Relaxed structures: BaPd2CSe

In BaPd2CSe, every Se atom was replaced by S or Te. Each began in the structure of BaPd2CSe, and the atoms and the lattice relaxed within its symmetry.

BaPd2CSe (P4mm), relaxed in PBEsol (VASP):
{"group": "P4mm", "cell": {"a": 3.865, "c": 6.32}, "sites": [["Ba", "1a", 0, 0, 0.9774], ["C", "1b", 0.5, 0.5, 0.6878], ["Pd", "2c", 0, 0.5, 0.5474], ["Se", "1b", 0.5, 0.5, 0.24]]}

BaPd2CTe (P4mm), held on the lattice of BaPd2CSe, relaxed in PBEsol (VASP):
{"group": "P4mm", "cell": {"a": 3.866, "c": 6.318}, "sites": [["Ba", "1a", 0, 0, 0.9524], ["C", "1b", 0.5, 0.5, 0.6988], ["Pd", "2c", 0, 0.5, 0.5522], ["Te", "1b", 0.5, 0.5, 0.2444]]}
